Crystal record: Pd4AuCu (P4/mmm)

The starting structure is a calculated one from the Alexandria database (agm005731375).

How was it computed?
r2SCAN: meta-GGA DFT, gave the structure
PBEsol: plane-wave DFT, relaxed for itself

Computing times, on virtual CPUs of a shared Intel Xeon server
Method | k-points | One run
r2SCAN | 14×14×3 | 2.8 min on 1 CPU
PBEsol | 14×14×3 | 2.1 min on 1 CPU
r2SCAN+rVV10 | 14×14×3 | 58 s on 1 CPU
HSE06 | 12×12×3 | 2.3 min on 6 CPUs
HSE12s | 12×12×3 | 2.2 min on 6 CPUs
One run is the wall time to compute the 6-atom cell from scratch, at fixed geometry with those k-points, plus any analysis of its bands, orbitals and charges, which differs between methods.

The plasma energy is the unscreened one, from the bands' slopes on the Fermi surface, which was sampled on a fine grid of its own, and not on the k-mesh. It is not the plasmon's energy, which is shifted by transitions between bands. Among metals that have been measured, Drude fits to optical data mostly come within 10% of such values for simple and noble metals. They are up to about 40% lower for transition metals and their compounds, and lower still for strongly correlated ones. The mean over directions is a root mean square. Spin-orbit coupling can matter with Au: in tests on metals with 5d elements, it lowered the plasma energy by 5% typically and 17% at most. The resistivity is only the part that phonons cause in a perfect, ordered crystal, by the Boltzmann equation with harmonic phonons and no thermal expansion. In tests, half of 74 compounds measured 1.1 to 2 times r2SCAN's value, or 1.2 to 2.1 times PBEsol's, in part from their defects. A quarter measured more, carbides often several times as much, and a few about a third less than was computed. Spin-orbit coupling is left out, and can matter with Au: in tests with Ta, W, Re, Ir and Pt, leaving it out put the resistivity 4 to 36% low. The mean over directions is the inverse of the mean conductivity, and is near a polycrystal's value.

Where are the atoms?
Tetragonal, P4/mmm (No. 123), with a = 2.784 Å, c = 11.446 Å
Cu 1a (0, 0, 0)
Pd 2g (0, 0, 0.3198), 2h (1/2, 1/2, 0.1484)
Au 1d (1/2, 1/2, 1/2)

What does the calculation predict?
Property | Method and value
Formation energy (eV/atom) | r2SCAN gives −0.073, PBEsol gives −0.058
Volume per atom (Å³) | r2SCAN gives 14.78, PBEsol gives 14.43
Resistivity from phonons at 300 K (mean over directions), in μΩ cm | r2SCAN gives 7.9, PBEsol gives 7.8
Drude plasma energy (mean over directions), in eV | r2SCAN gives 5.85, PBEsol gives 5.82

It has no band gap in r2SCAN, and the states at the Fermi level are mainly Pd d. It has none in HSE06 or HSE12s either.

What is known of its stability?
At 0 K, r2SCAN finds no imaginary vibration in a supercell of 300 atoms.